Relaxed structures: Ni2Ge

In Ni2Ge, every Ni atom was replaced by Co, Pd or Pt. Each began in the structure of Ni2Ge, and the atoms and the lattice relaxed within its symmetry.

Pt2Ge (P63/mmc), held on the lattice of Ni2Ge, relaxed in PBE (VASP):
{"group": "P6_3/mmc", "cell": {"a": 4.03, "c": 5.099}, "sites": [["Ge", "2c", "1/3", "2/3", 0.25], ["Pt", "2a", 0, 0, 0], ["Pt", "2d", "1/3", "2/3", 0.75]]}
